Relaxed structures: C18H18Br2N2O2

Hydrostatic pressure was applied to C18H18Br2N2O2. The atoms and the lattice relaxed at each pressure.

C18H18Br2N2O2 (P-1), relaxed in r2SCAN+D3(BJ) (our DFT code):
{"group": "P-1", "cell": {"a": 4.996, "b": 8.266, "c": 10.456, "alpha": 95.56, "beta": 100.39, "gamma": 94.5}, "sites": [["Br", "2i", 0.2547, 0.102, 0.8946], ["C", "2i", 0.0224, 0.7392, 0.522], ["C", "2i", 0.0585, 0.3349, 0.2647], ["C", "2i", 0.0724, 0.49, 0.0688], ["C", "2i", 0.0902, 0.6316, 0.8674], ["C", "2i", 0.118, 0.8922, 0.3469], ["C", "2i", 0.1347, 0.1706, 0.7268], ["C", "2i", 0.1955, 0.8459, 0.4712], ["C", "2i", 0.2257, 0.3272, 0.5558], ["C", "2i", 0.3045, 0.2823, 0.6804], ["H", "2i", 0.1053, 0.6087, 0.1283], ["H", "2i", 0.1289, 0.7488, 0.9294], ["H", "2i", 0.2501, 0.9776, 0.3085], ["H", "2i", 0.2738, 0.4487, 0.066], ["H", "2i", 0.2903, 0.5918, 0.8591], ["H", "2i", 0.312, 0.7012, 0.6815], ["H", "2i", 0.3578, 0.4137, 0.5195], ["H", "2i", 0.3906, 0.8942, 0.5308], ["H", "2i", 0.4972, 0.3346, 0.7397], ["N", "2i", 0.1069, 0.7, 0.6498], ["O", "2i", 0.3093, 0.3355, 0.2909]]}

C18H18Br2N2O2 (P-1), relaxed in rVV10 (our DFT code):
{"group": "P-1", "cell": {"a": 5.001, "b": 8.263, "c": 10.461, "alpha": 95.92, "beta": 100.7, "gamma": 94.61}, "sites": [["Br", "2i", 0.2589, 0.1004, 0.8999], ["C", "2i", 0.0234, 0.74, 0.52], ["C", "2i", 0.0566, 0.3313, 0.2646], ["C", "2i", 0.0726, 0.4889, 0.0691], ["C", "2i", 0.0921, 0.6345, 0.8686], ["C", "2i", 0.1189, 0.8938, 0.3444], ["C", "2i", 0.136, 0.1698, 0.7302], ["C", "2i", 0.1976, 0.8474, 0.4694], ["C", "2i", 0.2271, 0.3271, 0.5588], ["C", "2i", 0.307, 0.2821, 0.6841], ["H", "2i", 0.1072, 0.608, 0.1308], ["H", "2i", 0.1311, 0.7523, 0.9323], ["H", "2i", 0.252, 0.9799, 0.3064], ["H", "2i", 0.275, 0.447, 0.0661], ["H", "2i", 0.2938, 0.5946, 0.861], ["H", "2i", 0.3165, 0.7016, 0.681], ["H", "2i", 0.3606, 0.414, 0.5227], ["H", "2i", 0.3945, 0.896, 0.5299], ["H", "2i", 0.4983, 0.6653, 0.2557], ["N", "2i", 0.1093, 0.7011, 0.6489], ["O", "2i", 0.31, 0.3297, 0.2912]]}

C18H18Br2N2O2 (P-1), relaxed in LDA (VASP):
{"group": "P-1", "cell": {"a": 4.843, "b": 7.96, "c": 10.33, "alpha": 96.19, "beta": 100.93, "gamma": 93.36}, "sites": [["Br", "2i", 0.2621, 0.1007, 0.9027], ["C", "2i", 0.0258, 0.7413, 0.52], ["C", "2i", 0.0555, 0.3325, 0.2664], ["C", "2i", 0.0722, 0.4903, 0.0698], ["C", "2i", 0.0938, 0.6329, 0.8673], ["C", "2i", 0.1215, 0.8967, 0.3429], ["C", "2i", 0.1373, 0.1689, 0.7329], ["C", "2i", 0.2021, 0.8501, 0.469], ["C", "2i", 0.2285, 0.3276, 0.5598], ["C", "2i", 0.3098, 0.2833, 0.6865], ["H", "2i", 0.1042, 0.6161, 0.1307], ["H", "2i", 0.1328, 0.7568, 0.9315], ["H", "2i", 0.2574, 0.9862, 0.3042], ["H", "2i", 0.2845, 0.4455, 0.0695], ["H", "2i", 0.305, 0.5906, 0.8605], ["H", "2i", 0.3309, 0.7003, 0.682], ["H", "2i", 0.3655, 0.4167, 0.5223], ["H", "2i", 0.4055, 0.9, 0.5314], ["H", "2i", 0.49, 0.6611, 0.2515], ["N", "2i", 0.114, 0.7031, 0.6493], ["O", "2i", 0.3172, 0.3328, 0.295]]}

C18H18Br2N2O2 (P-1), relaxed in r2SCAN+D3(BJ)-ATM (our DFT code):
{"group": "P-1", "cell": {"a": 5.01, "b": 8.3, "c": 10.499, "alpha": 95.17, "beta": 100.47, "gamma": 94.44}, "sites": [["Br", "2i", 0.253, 0.1027, 0.8934], ["C", "2i", 0.0221, 0.7389, 0.5227], ["C", "2i", 0.0588, 0.3355, 0.2647], ["C", "2i", 0.0725, 0.4898, 0.0686], ["C", "2i", 0.0897, 0.6309, 0.8672], ["C", "2i", 0.1174, 0.8915, 0.3477], ["C", "2i", 0.1341, 0.1711, 0.7257], ["C", "2i", 0.1945, 0.8453, 0.4718], ["C", "2i", 0.2249, 0.3271, 0.5548], ["C", "2i", 0.3033, 0.2823, 0.6792], ["H", "2i", 0.1059, 0.6079, 0.1273], ["H", "2i", 0.1286, 0.7475, 0.9283], ["H", "2i", 0.249, 0.9766, 0.3093], ["H", "2i", 0.2731, 0.4482, 0.0658], ["H", "2i", 0.2891, 0.5908, 0.8592], ["H", "2i", 0.3107, 0.7005, 0.6819], ["H", "2i", 0.3564, 0.4132, 0.5184], ["H", "2i", 0.3887, 0.8935, 0.5313], ["H", "2i", 0.4951, 0.3344, 0.7383], ["N", "2i", 0.1063, 0.6994, 0.6501], ["O", "2i", 0.3089, 0.3361, 0.291]]}

C18H18Br2N2O2 (P-1), relaxed in HSE06+D3(BJ) (our DFT code):
{"group": "P-1", "cell": {"a": 4.991, "b": 8.381, "c": 10.446, "alpha": 94.71, "beta": 100.62, "gamma": 94.79}, "sites": [["Br", "2i", 0.2526, 0.104, 0.8953], ["C", "2i", 0.0224, 0.7398, 0.5224], ["C", "2i", 0.0572, 0.3329, 0.2642], ["C", "2i", 0.0717, 0.4888, 0.0687], ["C", "2i", 0.0909, 0.6325, 0.8681], ["C", "2i", 0.1171, 0.8918, 0.3467], ["C", "2i", 0.1346, 0.1706, 0.7275], ["C", "2i", 0.1943, 0.846, 0.4713], ["C", "2i", 0.2252, 0.3255, 0.5554], ["C", "2i", 0.3038, 0.281, 0.6802], ["H", "2i", 0.1047, 0.6046, 0.1285], ["H", "2i", 0.1292, 0.7474, 0.9296], ["H", "2i", 0.2494, 0.9766, 0.3082], ["H", "2i", 0.2733, 0.4486, 0.0665], ["H", "2i", 0.2914, 0.5942, 0.8604], ["H", "2i", 0.3123, 0.6995, 0.6815], ["H", "2i", 0.3575, 0.411, 0.5185], ["H", "2i", 0.3893, 0.8942, 0.531], ["H", "2i", 0.4968, 0.3325, 0.7395], ["N", "2i", 0.1073, 0.6997, 0.65], ["O", "2i", 0.3067, 0.3311, 0.2897]]}

C18H18Br2N2O2 (P-1), at 1 GPa, relaxed in r2SCAN+D3(BJ) (our DFT code) (doubtful: two programs disagree under rVV10):
{"group": "P-1", "cell": {"a": 4.924, "b": 8.072, "c": 10.225, "alpha": 97.94, "beta": 99.48, "gamma": 94.77}, "sites": [["Br", "2i", 0.2658, 0.0989, 0.8988], ["C", "2i", 0.0227, 0.7409, 0.5187], ["C", "2i", 0.0572, 0.332, 0.2642], ["C", "2i", 0.0731, 0.4907, 0.0695], ["C", "2i", 0.0931, 0.6341, 0.8682], ["C", "2i", 0.1188, 0.8961, 0.3426], ["C", "2i", 0.1398, 0.1681, 0.731], ["C", "2i", 0.1987, 0.8491, 0.4674], ["C", "2i", 0.2304, 0.3279, 0.5597], ["C", "2i", 0.3116, 0.2827, 0.6848], ["H", "2i", 0.1068, 0.6134, 0.1334], ["H", "2i", 0.1336, 0.7548, 0.9353], ["H", "2i", 0.2529, 0.9834, 0.304], ["H", "2i", 0.2766, 0.4486, 0.064], ["H", "2i", 0.2951, 0.5937, 0.8568], ["H", "2i", 0.3169, 0.7052, 0.6788], ["H", "2i", 0.3648, 0.4162, 0.5235], ["H", "2i", 0.3977, 0.8982, 0.5278], ["H", "2i", 0.4919, 0.6632, 0.2552], ["N", "2i", 0.1092, 0.7032, 0.6478], ["O", "2i", 0.3112, 0.3327, 0.2884]]}

C18H18Br2N2O2 (P-1), at 1 GPa, relaxed in rVV10 (our DFT code) (doubtful: two programs disagree under rVV10):
{"group": "P-1", "cell": {"a": 4.926, "b": 8.175, "c": 10.158, "alpha": 98.76, "beta": 99.05, "gamma": 95.13}, "sites": [["Br", "2i", 0.2719, 0.0967, 0.9031], ["C", "2i", 0.0237, 0.7411, 0.5161], ["C", "2i", 0.0556, 0.3281, 0.2632], ["C", "2i", 0.0733, 0.489, 0.0695], ["C", "2i", 0.094, 0.6383, 0.8703], ["C", "2i", 0.1184, 0.8979, 0.3399], ["C", "2i", 0.1418, 0.1673, 0.7343], ["C", "2i", 0.1998, 0.8504, 0.4651], ["C", "2i", 0.2311, 0.3286, 0.5631], ["C", "2i", 0.3136, 0.2829, 0.6887], ["H", "2i", 0.1074, 0.61, 0.1376], ["H", "2i", 0.1317, 0.7581, 0.9405], ["H", "2i", 0.2528, 0.986, 0.3017], ["H", "2i", 0.278, 0.4483, 0.062], ["H", "2i", 0.2987, 0.6003, 0.8586], ["H", "2i", 0.3211, 0.706, 0.6769], ["H", "2i", 0.3661, 0.4177, 0.5273], ["H", "2i", 0.3999, 0.9001, 0.5262], ["H", "2i", 0.4886, 0.6626, 0.2506], ["N", "2i", 0.1114, 0.7036, 0.6462], ["O", "2i", 0.3117, 0.3265, 0.2863]]}

C18H18Br2N2O2 (P-1), at 1 GPa, relaxed in r2SCAN+D3(BJ)-ATM (our DFT code):
{"group": "P-1", "cell": {"a": 4.934, "b": 8.096, "c": 10.251, "alpha": 97.68, "beta": 99.59, "gamma": 94.77}, "sites": [["Br", "2i", 0.2647, 0.0995, 0.8982], ["C", "2i", 0.0227, 0.7407, 0.5192], ["C", "2i", 0.0573, 0.3322, 0.2642], ["C", "2i", 0.073, 0.4906, 0.0694], ["C", "2i", 0.0928, 0.6337, 0.8681], ["C", "2i", 0.1186, 0.8956, 0.3432], ["C", "2i", 0.1394, 0.1686, 0.7304], ["C", "2i", 0.1983, 0.8487, 0.4679], ["C", "2i", 0.2299, 0.3278, 0.5591], ["C", "2i", 0.3109, 0.2827, 0.6841], ["H", "2i", 0.1067, 0.6128, 0.1328], ["H", "2i", 0.1333, 0.754, 0.9347], ["H", "2i", 0.2523, 0.9826, 0.3045], ["H", "2i", 0.2761, 0.4487, 0.0642], ["H", "2i", 0.2944, 0.5933, 0.857], ["H", "2i", 0.3163, 0.7047, 0.6792], ["H", "2i", 0.3639, 0.4158, 0.5228], ["H", "2i", 0.3968, 0.8978, 0.5282], ["H", "2i", 0.493, 0.6634, 0.256], ["N", "2i", 0.109, 0.7028, 0.6481], ["O", "2i", 0.3108, 0.3328, 0.2886]]}

C18H18Br2N2O2 (P-1), at 1 GPa, relaxed in HSE06+D3(BJ) (our DFT code):
{"group": "P-1", "cell": {"a": 4.91, "b": 8.154, "c": 10.207, "alpha": 97.12, "beta": 99.66, "gamma": 94.99}, "sites": [["Br", "2i", 0.2628, 0.1001, 0.9004], ["C", "2i", 0.0229, 0.7415, 0.5186], ["C", "2i", 0.0564, 0.3301, 0.264], ["C", "2i", 0.0725, 0.4896, 0.0694], ["C", "2i", 0.0936, 0.635, 0.8686], ["C", "2i", 0.1187, 0.896, 0.3418], ["C", "2i", 0.1391, 0.1681, 0.7325], ["C", "2i", 0.1981, 0.8496, 0.4671], ["C", "2i", 0.2298, 0.3266, 0.5599], ["C", "2i", 0.3107, 0.2817, 0.6854], ["H", "2i", 0.1061, 0.6099, 0.1334], ["H", "2i", 0.1338, 0.7538, 0.935], ["H", "2i", 0.253, 0.983, 0.303], ["H", "2i", 0.2767, 0.4487, 0.0645], ["H", "2i", 0.2962, 0.5957, 0.8576], ["H", "2i", 0.3176, 0.7034, 0.6784], ["H", "2i", 0.3646, 0.4142, 0.5231], ["H", "2i", 0.3971, 0.8988, 0.5276], ["H", "2i", 0.4925, 0.6647, 0.2545], ["N", "2i", 0.1096, 0.7029, 0.6477], ["O", "2i", 0.3095, 0.3286, 0.2876]]}

C18H18Br2N2O2 (P-1), at 2 GPa, relaxed in r2SCAN+D3(BJ) (our DFT code):
{"group": "P-1", "cell": {"a": 4.858, "b": 8.168, "c": 9.825, "alpha": 101.08, "beta": 97.29, "gamma": 95.5}, "sites": [["Br", "2i", 0.2746, 0.0907, 0.9031], ["C", "2i", 0.0244, 0.7415, 0.5122], ["C", "2i", 0.0556, 0.3307, 0.264], ["C", "2i", 0.0747, 0.489, 0.0695], ["C", "2i", 0.0951, 0.6366, 0.8694], ["C", "2i", 0.1198, 0.9021, 0.3372], ["C", "2i", 0.1425, 0.1627, 0.737], ["C", "2i", 0.2015, 0.8523, 0.4617], ["C", "2i", 0.2318, 0.3281, 0.5676], ["C", "2i", 0.3145, 0.2805, 0.6928], ["H", "2i", 0.1126, 0.6105, 0.1425], ["H", "2i", 0.136, 0.7572, 0.9441], ["H", "2i", 0.2546, 0.9915, 0.2995], ["H", "2i", 0.2781, 0.447, 0.056], ["H", "2i", 0.2989, 0.598, 0.8524], ["H", "2i", 0.3221, 0.7079, 0.6719], ["H", "2i", 0.3677, 0.4186, 0.533], ["H", "2i", 0.4024, 0.9015, 0.5236], ["H", "2i", 0.4871, 0.6649, 0.2457], ["N", "2i", 0.1124, 0.7033, 0.6425], ["O", "2i", 0.3118, 0.332, 0.2843]]}

C18H18Br2N2O2 (P-1), at 2 GPa, relaxed in rVV10 (our DFT code):
{"group": "P-1", "cell": {"a": 4.86, "b": 8.274, "c": 9.774, "alpha": 101.61, "beta": 96.53, "gamma": 95.91}, "sites": [["Br", "2i", 0.282, 0.0889, 0.9063], ["C", "2i", 0.025, 0.7412, 0.5091], ["C", "2i", 0.0549, 0.3275, 0.2631], ["C", "2i", 0.0754, 0.4872, 0.0689], ["C", "2i", 0.0947, 0.6408, 0.8712], ["C", "2i", 0.1179, 0.9036, 0.3339], ["C", "2i", 0.1452, 0.1628, 0.7402], ["C", "2i", 0.2012, 0.8534, 0.4584], ["C", "2i", 0.2318, 0.33, 0.5709], ["C", "2i", 0.316, 0.2822, 0.6961], ["H", "2i", 0.1147, 0.6066, 0.1456], ["H", "2i", 0.1317, 0.7605, 0.9482], ["H", "2i", 0.2522, 0.9943, 0.2963], ["H", "2i", 0.2797, 0.4463, 0.0522], ["H", "2i", 0.3015, 0.605, 0.854], ["H", "2i", 0.3257, 0.7087, 0.6689], ["H", "2i", 0.3669, 0.422, 0.5364], ["H", "2i", 0.4024, 0.9038, 0.5206], ["H", "2i", 0.4851, 0.6621, 0.2422], ["N", "2i", 0.1141, 0.7036, 0.6403], ["O", "2i", 0.3132, 0.3273, 0.282]]}

C18H18Br2N2O2 (P-1), at 2 GPa, relaxed in LDA (VASP):
{"group": "P-1", "cell": {"a": 4.731, "b": 7.944, "c": 9.753, "alpha": 101.55, "beta": 97.54, "gamma": 94.42}, "sites": [["Br", "2i", 0.2796, 0.0898, 0.9076], ["C", "2i", 0.0266, 0.7429, 0.512], ["C", "2i", 0.0541, 0.3291, 0.2646], ["C", "2i", 0.0745, 0.4891, 0.07], ["C", "2i", 0.0969, 0.6375, 0.8694], ["C", "2i", 0.1223, 0.9057, 0.336], ["C", "2i", 0.1443, 0.1615, 0.7401], ["C", "2i", 0.2061, 0.8552, 0.4615], ["C", "2i", 0.2339, 0.3289, 0.5695], ["C", "2i", 0.318, 0.2817, 0.6962], ["H", "2i", 0.1108, 0.6164, 0.1444], ["H", "2i", 0.1366, 0.7638, 0.946], ["H", "2i", 0.2604, 0.9985, 0.298], ["H", "2i", 0.2879, 0.4445, 0.0581], ["H", "2i", 0.3114, 0.5979, 0.8534], ["H", "2i", 0.3378, 0.7068, 0.6731], ["H", "2i", 0.3739, 0.422, 0.5342], ["H", "2i", 0.4133, 0.906, 0.526], ["H", "2i", 0.4776, 0.6607, 0.2398], ["N", "2i", 0.1172, 0.7059, 0.6431], ["O", "2i", 0.32, 0.3306, 0.2864]]}

C18H18Br2N2O2 (P-1), at 2 GPa, relaxed in r2SCAN+D3(BJ)-ATM (our DFT code):
{"group": "P-1", "cell": {"a": 4.866, "b": 8.188, "c": 9.845, "alpha": 100.88, "beta": 97.38, "gamma": 95.48}, "sites": [["Br", "2i", 0.2736, 0.0908, 0.9025], ["C", "2i", 0.0245, 0.7414, 0.5126], ["C", "2i", 0.0556, 0.3312, 0.2641], ["C", "2i", 0.0745, 0.4891, 0.0695], ["C", "2i", 0.0948, 0.6362, 0.8692], ["C", "2i", 0.1196, 0.9019, 0.3378], ["C", "2i", 0.1421, 0.1628, 0.7364], ["C", "2i", 0.2012, 0.8521, 0.4622], ["C", "2i", 0.2311, 0.328, 0.5672], ["C", "2i", 0.3138, 0.2804, 0.6922], ["H", "2i", 0.1122, 0.6102, 0.142], ["H", "2i", 0.1356, 0.7564, 0.9434], ["H", "2i", 0.2539, 0.9912, 0.3002], ["H", "2i", 0.2777, 0.4473, 0.0564], ["H", "2i", 0.2984, 0.5977, 0.8526], ["H", "2i", 0.3217, 0.7076, 0.6722], ["H", "2i", 0.3665, 0.4184, 0.5327], ["H", "2i", 0.4017, 0.9013, 0.524], ["H", "2i", 0.4882, 0.6651, 0.2463], ["N", "2i", 0.1123, 0.703, 0.6427], ["O", "2i", 0.3114, 0.3326, 0.2847]]}

C18H18Br2N2O2 (P-1), at 2 GPa, relaxed in HSE06+D3(BJ) (our DFT code):
{"group": "P-1", "cell": {"a": 4.846, "b": 8.201, "c": 9.829, "alpha": 100.35, "beta": 97.77, "gamma": 95.49}, "sites": [["Br", "2i", 0.2715, 0.0916, 0.9043], ["C", "2i", 0.0249, 0.7423, 0.5128], ["C", "2i", 0.0549, 0.3299, 0.2642], ["C", "2i", 0.0738, 0.4888, 0.0698], ["C", "2i", 0.0957, 0.6364, 0.8694], ["C", "2i", 0.1203, 0.9018, 0.3373], ["C", "2i", 0.1415, 0.1625, 0.7379], ["C", "2i", 0.2016, 0.8526, 0.4624], ["C", "2i", 0.2311, 0.3266, 0.5675], ["C", "2i", 0.3136, 0.2793, 0.6931], ["H", "2i", 0.1105, 0.609, 0.142], ["H", "2i", 0.137, 0.756, 0.9432], ["H", "2i", 0.2557, 0.9906, 0.2996], ["H", "2i", 0.2783, 0.4477, 0.0581], ["H", "2i", 0.2998, 0.5981, 0.8532], ["H", "2i", 0.3229, 0.7063, 0.6727], ["H", "2i", 0.3674, 0.4164, 0.5327], ["H", "2i", 0.4029, 0.9017, 0.5244], ["H", "2i", 0.4875, 0.6666, 0.2451], ["N", "2i", 0.1129, 0.7033, 0.643], ["O", "2i", 0.3104, 0.3296, 0.2847]]}
